Relaxed structures: GaBAs2

In GaBAs2, every Ga atom was replaced by Al or In. Each began in the structure of GaBAs2, and the atoms and the lattice relaxed within its symmetry.

GaBAs2 (R3m), relaxed in r2SCAN+D4 (our DFT code):
{"group": "R3m", "cell": {"a": 3.682, "c": 18.339}, "sites": [["As", "3a", 0, 0, 0.1142], ["As", "3a", 0, 0, 0.6331], ["B", "3a", 0, 0, 0.0018], ["Ga", "3a", 0, 0, 0.5009]]}

GaBAs2 (R3m), relaxed in LDA (CP2K):
{"group": "R3m", "cell": {"a": 3.655, "c": 18.238}, "sites": [["As", "3a", 0, 0, 0.1138], ["As", "3a", 0, 0, 0.6335], ["B", "3a", 0, 0, 0.0016], ["Ga", "3a", 0, 0, 0.5011]]}

AlBAs2 (R3m), relaxed in r2SCAN (our DFT code):
{"group": "R3m", "cell": {"a": 3.694, "c": 18.577}, "sites": [["Al", "3a", 0, 0, 0.5007], ["As", "3a", 0, 0, 0.1138], ["As", "3a", 0, 0, 0.6333], ["B", "3a", 0, 0, 0.0022]]}

AlBAs2 (R3m), relaxed in AM05 (VASP):
{"group": "R3m", "cell": {"a": 3.679, "c": 18.623}, "sites": [["Al", "3a", 0, 0, 0.5013], ["As", "3a", 0, 0, 0.1131], ["As", "3a", 0, 0, 0.6338], ["B", "3a", 0, 0, 0.0018]]}

AlBAs2 (R3m), relaxed in r2SCAN+D4 (our DFT code):
{"group": "R3m", "cell": {"a": 3.682, "c": 18.528}, "sites": [["Al", "3a", 0, 0, 0.4991], ["As", "3a", 0, 0, 0.3667], ["As", "3a", 0, 0, 0.8862], ["B", "3a", 0, 0, 0.9979]]}

InBAs2 (R3m), relaxed in AM05 (VASP):
{"group": "R3m", "cell": {"a": 3.808, "c": 19.573}, "sites": [["As", "3a", 0, 0, 0.1068], ["As", "3a", 0, 0, 0.6373], ["B", "3a", 0, 0, 0.0023], ["In", "3a", 0, 0, 0.5036]]}

InBAs2 (R3m), relaxed in r2SCAN+D4 (our DFT code):
{"group": "R3m", "cell": {"a": 3.82, "c": 19.512}, "sites": [["As", "3a", 0, 0, 0.1072], ["As", "3a", 0, 0, 0.6369], ["B", "3a", 0, 0, 0.0027], ["In", "3a", 0, 0, 0.5032]]}

AlBAs2 (R3m), held on the lattice of GaBAs2, relaxed in r2SCAN (our DFT code):
{"group": "R3m", "cell": {"a": 3.695, "c": 18.391}, "sites": [["Al", "3a", 0, 0, 0.5006], ["As", "3a", 0, 0, 0.1141], ["As", "3a", 0, 0, 0.6334], ["B", "3a", 0, 0, 0.0019]]}

AlBAs2 (R3m), held on the lattice of GaBAs2, relaxed in PBEsol (our DFT code):
{"group": "R3m", "cell": {"a": 3.677, "c": 18.375}, "sites": [["Al", "3a", 0, 0, 0.4988], ["As", "3a", 0, 0, 0.3661], ["As", "3a", 0, 0, 0.8866], ["B", "3a", 0, 0, 0.9984]]}

AlBAs2 (R3m), held on the lattice of GaBAs2, relaxed in AM05 (VASP):
{"group": "R3m", "cell": {"a": 3.682, "c": 18.393}, "sites": [["Al", "3a", 0, 0, 0.4988], ["As", "3a", 0, 0, 0.3661], ["As", "3a", 0, 0, 0.8866], ["B", "3a", 0, 0, 0.9985]]}

AlBAs2 (R3m), held on the lattice of GaBAs2, relaxed in r2SCAN+D4 (our DFT code):
{"group": "R3m", "cell": {"a": 3.682, "c": 18.337}, "sites": [["Al", "3a", 0, 0, 0.5008], ["As", "3a", 0, 0, 0.114], ["As", "3a", 0, 0, 0.6334], ["B", "3a", 0, 0, 0.0018]]}

AlBAs2 (R3m), held on the lattice of GaBAs2, relaxed in LDA (CP2K):
{"group": "R3m", "cell": {"a": 3.655, "c": 18.236}, "sites": [["Al", "3a", 0, 0, 0.5009], ["As", "3a", 0, 0, 0.1137], ["As", "3a", 0, 0, 0.6337], ["B", "3a", 0, 0, 0.0016]]}
